Tetragonal Ti5Ta4Ir from first principles

Ti5Ta4Ir was built from Nb5Mo4Co (P4/mmm) by replacing Mo by Ta, then replacing Nb by Ti, then replacing Co by Ir.

We optimised the atoms and lattice with plane-wave PBEsol in VASP, keeping the symmetry. For comparison we relaxed it with the machine-learned potential MACE-MPA-0.

Computing times, on virtual CPUs of a shared Intel Xeon server
Method | k-points | One run
PBEsol (VASP) | 10×10×2 | 2.8 min on 2 CPUs
MACE-MPA-0 | n/a | under 1 s on 1 CPU
One run is the wall time to compute the 10-atom cell from scratch, at fixed geometry with those k-points, plus any analysis of its bands, orbitals and charges, which differs between methods.

A machine-learned potential finds that this structure, once disturbed, distorts and gains at least 7 meV per atom. The density of states is a broadened average over interpolated bands, and can be 20% or more from the value at the Fermi level itself.

Property | PBEsol | MACE-MPA-0
Formation energy (eV/atom) | −0.128 | −0.135
Volume per atom (Å³) | 16.34 | 16.96
Bulk modulus (GPa) | n/a | 147
Density of states at E_F (states/eV per atom) | 1.53 | n/a

It has no band gap in PBEsol, and the states at the Fermi level are mainly Ti d and Ta d.

At 0 K, MACE-MPA-0 finds it unstable, with imaginary vibration in a supercell of 40 atoms (down to 36i cm⁻¹).

The crystal is tetragonal (P4/mmm). Its primitive cell in fractional coordinates:
a, b, c = 3.138, 3.138, 16.596 Å; α, β, γ = 90°, 90°, 90°
Ir 0.5 0.5 0.5
Ti 0 0 0
Ti 0 0 0.2049
Ti 0 0 0.7951
Ti 0 0 0.408
Ti 0 0 0.592
Ta 0.5 0.5 0.1026
Ta 0.5 0.5 0.8974
Ta 0.5 0.5 0.3051
Ta 0.5 0.5 0.6949